HfTiGe2Si2 (P2)

HfTiGe2Si2 was modelled from TiGeSi (F222; itself made from TiSi2 by substitution) by making a 2 + 2 superlattice of Ti and Hf (100) planes (on the ordered crystal's own axes).

Structure relaxed by PBE in the program VASP. Relaxed separately: the machine-learned potential PET-OMat-S.

Computing times, on virtual CPUs of a shared server
Method | k-points | One run
PBE (VASP) | 6×5×5 | 3.8 min on 4 CPUs
PET-OMat-S | n/a | under 1 s on 1 CPU
One run is the wall time to compute the 12-atom cell from scratch, at fixed geometry with those k-points, plus any analysis of its bands, orbitals and charges, which differs between methods.

The density of states is a broadened average over interpolated bands, and can be 20% or more from the value at the Fermi level itself.

Formation energy (eV/atom): PBE gives −0.452, PET-OMat-S gives −0.442
Volume per atom (Å³): PBE gives 16.12, PET-OMat-S gives 16.17
Bulk modulus (GPa): PET-OMat-S gives 121
Density of states within 0.4 eV of E_F (states/eV per atom): PBE gives 0.34

It has no band gap in PBE, and the states at the Fermi level are mainly Ti d and Hf d.

At 0 K, PET-OMat-S finds no imaginary vibration in a supercell of 24 atoms.

{"space_group": "P2 (No. 3)", "abc_angstrom": [6.192, 5.043, 6.196], "angles": [90, 91.57, 90], "sites": [["Si", "2e", 0.1549, 0.0066, 0.1634], ["Si", "2e", 0.3285, 0.4952, 0.3384], ["Hf", "1d", 0.5, 0.9989, 0.5], ["Ti", "1a", 0, 0.5018, 0], ["Hf", "1c", 0.5, 0.751, 0], ["Ti", "1b", 0, 0.248, 0.5], ["Ge", "2e", 0.1547, 0.7447, 0.664], ["Ge", "2e", 0.6711, 0.2536, 0.1608]]}